Relaxed structures: Ga7P4As3

In Ga7P4As3, one Ga atom in 14 (site 1 of 3) was replaced by Zn or In. All runs used one cell of 28 atoms, in which the atoms and the lattice relaxed.

Zn substituting for Ga (site 1 of 3) in Ga7P4As3 (R3), 1 in 14, relaxed in PBEsol:
28
Lattice="-5.158 2.9799 6.406 5.157 2.9752 6.4075 -0.0037 5.9505 -6.4045" pbc="T T T"
Ga -0.014 5.96 -2.293
As -0.723 2.139 0.116
P 0.009 5.953 0.055
As 3.653 7.202 0.118
As -2.952 8.5 0.111
Ga -1.487 4.336 0.862
Zn 2.137 5.461 0.867
Ga -0.68 8.038 0.875
Ga 1.527 1.752 0.976
Ga -4.431 6.764 0.976
Ga 2.907 9.347 0.966
P 1.474 1.702 3.335
As -1.469 4.252 3.301
As 2.214 5.526 3.279
P -4.422 6.819 3.336
As -0.735 8.084 3.316
P 2.942 9.344 3.324
Ga -2.995 2.513 4.074
Ga 4.459 5.09 4.086
Ga -1.479 10.277 4.103
Ga 0.775 3.798 4.184
Ga -2.26 6.38 4.195
Ga 1.511 7.667 4.186
P 0.741 3.824 6.541
P -2.202 6.387 6.536
P 1.453 7.655 6.543
Ga -0.016 5.944 7.292
P 0 5.966 9.66

In substituting for Ga (site 1 of 3) in Ga7P4As3 (R3), 1 in 14, relaxed in PBEsol:
28
Lattice="-5.2013 3.0056 6.418 5.203 3.0007 6.4216 -0.005 6.0062 -6.4197" pbc="T T T"
Ga -0.026 6.015 -2.339
P -0.129 6.043 0.018
As -0.722 2.179 0.127
As 3.791 7.384 0.077
As -2.975 8.572 0.109
Ga -1.537 4.356 0.856
In 2.177 5.536 0.878
Ga -0.709 8.156 0.883
Ga 1.513 1.723 0.984
Ga -4.421 6.823 0.984
As -1.491 4.278 3.301
P -4.459 6.88 3.35
As -0.745 8.156 3.331
P 2.962 9.434 3.321
P 1.486 1.71 3.351
As 2.24 5.568 3.462
Ga -3.02 2.531 4.074
Ga 4.544 5.122 4.108
Ga -1.487 10.371 4.061
Ga 0.745 3.796 4.201
Ga -2.275 6.422 4.158
Ga 1.51 7.778 4.202
P -2.186 6.308 6.511
P 0.756 3.846 6.562
P 1.449 7.722 6.562
Ga 0.017 5.978 7.301
Ga 2.939 3.471 7.378
P 0.009 6.014 9.672
